Relaxed structures: HfO2

The amount of Mg in HfO2 was varied, by putting it in place of one Hf atom in cells of 24 and 12 atoms. In each cell the atoms and the lattice relaxed.

HfO2 (P21/c), relaxed in HSE12s:
{"group": "P2_1/c", "cell": {"a": 5.115, "b": 5.157, "c": 5.284, "beta": 99.52}, "sites": [["Hf", "4e", 0.2246, 0.0407, 0.2924], ["O", "4e", 0.0498, 0.743, 0.5215], ["O", "4e", 0.4317, 0.1706, 0.6515]]}

Mg substituting for Hf in HfO2 (P21/c), 12.5% Mg, spin-polarized, relaxed in r2SCAN:
24
Lattice="4.3096 0.0086 5.1564 -5.2014 5.1331 0.0267 -5.1935 -5.1252 0.0032" pbc="T T T"
O -4.946 -1.256 0.135
O -5.028 3.886 0.097
O -2.986 1.537 0.667
O -8.165 1.53 0.789
Hf -6.481 -2.445 1.089
Hf -6.506 2.814 1.109
Hf -4.272 0.203 1.516
Mg 0.867 0.112 1.552
O -2.629 -0.982 1.881
O -2.695 4.039 1.939
O -5.834 1.304 2.465
O -0.706 1.315 2.529
O -5.426 -1.271 2.688
O -0.268 -1.34 2.712
O -3.372 -3.993 3.186
O -3.477 0.978 3.355
Hf -1.775 -0.176 3.67
Hf -6.964 -0.137 3.686
Hf 0.433 -2.757 4.071
Hf 0.449 2.396 4.085
O -3.107 3.59 4.405
O -3.095 -1.504 4.564
O -1.144 -3.791 4.993
O -1.1 1.277 5.079

Mg substituting for Hf in HfO2 (P21/c), 12.5% Mg, spin-polarized, relaxed in PBEsol:
24
Lattice="4.2806 0.0022 5.1393 -5.179 5.131 0.0308 -5.175 -5.1271 0.0232" pbc="T T T"
O -4.933 -1.249 0.137
O -4.995 3.866 0.088
O -3.012 1.596 0.731
O -3.001 -3.529 0.791
Hf -6.468 -2.406 1.116
Hf -6.492 2.802 1.114
Mg 0.894 0.108 1.518
Hf -4.281 0.206 1.528
O -2.605 -0.943 1.848
O -7.778 -0.997 1.894
O -5.833 1.295 2.487
O -0.71 1.324 2.532
O -0.26 -1.353 2.702
O -5.367 -1.287 2.697
O -3.394 -4.06 3.308
O -3.475 0.944 3.374
Hf -6.945 -0.185 3.685
Hf -1.754 -0.193 3.653
Hf 0.411 -2.784 4.09
Hf 0.407 2.382 4.082
O -3.099 3.551 4.411
O -3.064 -1.58 4.474
O -1.174 -3.815 5.002
O -1.127 1.254 5.082

Mg substituting for Hf in HfO2 (P21/c), 12.5% Mg, spin-polarized, relaxed in HSE12s:
24
Lattice="4.2817 -0.0033 5.1769 -5.1685 5.1264 0.0156 -5.1624 -5.1204 0.0171" pbc="T T T"
O -4.886 -1.252 0.122
O -4.977 3.921 0.1
O -8.119 1.517 0.754
O -3.035 1.642 0.785
Hf -6.429 -2.459 1.082
Hf -6.403 2.841 1.07
Hf -4.253 0.191 1.532
Mg 0.813 0.135 1.628
O -2.599 -0.989 1.853
O -2.664 4.127 1.882
O -5.82 1.309 2.465
O -0.723 1.304 2.518
O -5.417 -1.291 2.688
O -0.245 -1.337 2.705
O -3.431 -4.111 3.337
O -3.501 0.903 3.413
Hf -1.772 -0.193 3.676
Hf -6.946 -0.126 3.736
Hf 0.43 -2.741 4.051
Hf 0.483 2.372 4.096
O -3.025 3.493 4.387
O -3.019 -1.575 4.533
O -1.119 -3.778 5.025
O -1.103 1.255 5.094

Mg substituting for Hf in HfO2 (P21/c), 25% Mg, spin-polarized, relaxed in r2SCAN:
12
Lattice="5.2398 -0.0069 0.0073 -0.0072 5.1154 -0.0409 -0.8729 -0.0398 5.1381" pbc="T T T"
O 0.192 3.9 0.034
O 2.199 1.556 0.712
Hf 3.996 2.729 1.056
Mg 0.92 0.068 1.555
O 2.571 4.037 1.828
O 4.587 1.257 2.437
O -0.229 3.769 2.623
O 1.789 0.976 3.423
Hf 3.512 4.931 3.594
Hf 0.395 2.358 4.014
O 2.13 3.531 4.398
O 4.095 1.3 4.952

Mg substituting for Hf in HfO2 (P21/c), 25% Mg, spin-polarized, relaxed in PBEsol:
12
Lattice="5.2053 -0.018 -0.0029 -0.0179 5.1176 -0.0185 -0.877 -0.0156 5.1218" pbc="T T T"
O 0.187 3.889 0.043
O 2.171 1.582 0.727
Hf 3.927 2.729 1.056
Mg 0.915 0.09 1.517
O 2.552 4.079 1.836
O 4.549 1.26 2.439
O -0.233 3.778 2.625
O 1.784 0.987 3.407
Hf 3.475 4.905 3.595
Hf 0.395 2.37 4.028
O 2.098 3.542 4.385
O 4.042 1.295 4.946

Mg substituting for Hf in HfO2 (P21/c), 25% Mg, spin-polarized, relaxed in HSE12s:
12
Lattice="5.2252 -0.0071 -0.019 -0.0073 5.0995 0.01 -0.8962 0.0115 5.1312" pbc="T T T"
O 0.227 3.891 0.084
O 2.255 1.456 0.69
Hf 4.034 2.726 1.007
Mg 0.828 0.118 1.597
O 2.459 3.971 1.885
O 4.546 1.294 2.43
O -0.311 3.803 2.646
O 1.762 1.03 3.336
Hf 3.448 4.998 3.661
Hf 0.436 2.408 3.997
O 2.131 3.58 4.439
O 4.115 1.349 4.961
